Monoclinic In3GaAl2As5P from first principles

In3GaAl2As5P was modelled from In3GaAl2As6 (Cm; itself made from InAs by substitution) by replacing 16.7% of the As by P in an ordered pattern.

VASP relaxed the cell in HSE06, with PBE PAW potentials (Al, P, Ga_d, As, In_d), a 450 eV cutoff, Gaussian smearing of 0.02 eV, 25% exact exchange screened at 0.2 1/Å, and energies, forces and stresses corrected to twice the k-points along each axis by r2SCAN's change. A copy was also relaxed with r2SCAN (VASP).

Computing times, on virtual CPUs of a shared Intel Xeon server
Method | k-points | One run
HSE06 (VASP) | 3×3×1 | 8.1 min on 2 CPUs
r2SCAN (VASP) | 6×6×2 | 3.6 min on 4 CPUs
SCAN+rVV10 (VASP) | 6×6×2 | 13 min on 2 CPUs
HSE12s (VASP) | 4×4×1 | 21 min on 2 CPUs
G0W0@r2SCAN (VASP) | 4×4×2 | 43 min on 16 CPUs
evGW0@r2SCAN (VASP) | 3×3×1 | 16 min on 16 CPUs
One run is the wall time to compute the 12-atom cell from scratch, at fixed geometry with those k-points, plus any analysis of its bands, orbitals and charges, which differs between methods. Semilocal runs correct the energies, forces and stresses of HSE06 (VASP) for a coarse k-mesh, and a single run's time leaves them out.

The formation energy's elemental references include orthorhombic P. The HSE06 k-mesh is coarse, which can put its gap about 0.1 eV off.

The crystal is monoclinic (Cm). Its primitive cell in POSCAR format:
In3GaAl2As5P
1.0
-5.9703 -3.9595 0.0074
-7.164 -0.0023 0.0074
4.7876 1.4441 -10.5858
Al Ga P As In
2 1 1 5 3
Direct
0.5011 0.5011 0.3753
0.162 0.162 0.2069
0.165 0.165 0.7034
0.0089 0.0089 0.0112
0.3288 0.3288 0.6695
0.0066 0.0066 0.4959
0.6557 0.6557 0.3203
0.3312 0.3312 0.1806
0.6684 0.6684 0.8232
0.5041 0.5041 0.8822
0.831 0.831 0.5354
0.8372 0.8372 0.0459

Property | Method and value
Band gap (eV) | HSE06 gives 1.44, r2SCAN gives 1.04
Formation energy (eV/atom) | HSE06 gives −0.467, r2SCAN gives −0.476
Volume per atom (Å³) | HSE06 gives 25.00, r2SCAN gives 25.04

In HSE06 the gap is direct; the valence edge is mainly As p; the conduction edge is mainly As s and In s. The self-consistent evGW0@r2SCAN in the program VASP gives a band gap of 1.56 eV. LDA in the program GPAW disagrees on the band gap, giving 0.40 eV. PBEsol in the program VASP disagrees on the formation energy, giving −0.293 eV/atom. The tight-binding model GFN1-xTB has no result, as it failed a test of convergence.

At 0 K, the machine-learned potential PET-OMAD-S finds no imaginary vibration in a supercell of 48 atoms.